Relaxed structures: Pd3Pb2S2

The amount of As in Pd3Pb2S2 was varied, by putting it in place of one Pb atom (6-fold site) in cells of 28 and 14 atoms. In each cell the atoms and the lattice relaxed.

Pd3Pb2S2 (R-3m), relaxed in PBEsol (VASP):
{"group": "R-3m", "cell": {"a": 5.939, "c": 13.822}, "sites": [["Pb", "3a", 0, 0, 0], ["Pb", "3b", 0, 0, 0.5], ["Pd", "9d", 0, 0.5, 0.5], ["S", "6c", 0, 0, 0.2812]]}

As substituting for Pb (6-fold site) in Pd3Pb2S2 (R-3m), 12.5% As, relaxed in PBEsol (VASP):
{"group": "R-3m", "cell": {"a": 11.935, "c": 13.51}, "sites": [["As", "3a", 0, 0, 0], ["Pb", "3b", 0, 0, 0.5], ["Pb", "9d", 0, 0.5, 0.5], ["Pb", "9e", 0, 0.5, 0], ["Pd", "18g", 0, 0.2493, 0.5], ["Pd", "18h", 0.0817, 0.1634, 0.1508], ["S", "6c", 0, 0, 0.2727], ["S", "18h", 0.0069, 0.5034, 0.2844]]}

As substituting for Pb (6-fold site) in Pd3Pb2S2 (R-3m), 25% As, relaxed in PBEsol (VASP):
{"group": "R-3m", "cell": {"a": 5.978, "c": 26.579}, "sites": [["As", "3a", 0, 0, 0], ["Pb", "3b", 0, 0, 0.5], ["Pb", "6c", 0, 0, 0.2481], ["Pd", "18h", 0.0068, 0.5034, 0.7424], ["S", "6c", 0, 0, 0.1375], ["S", "6c", 0, 0, 0.355]]}
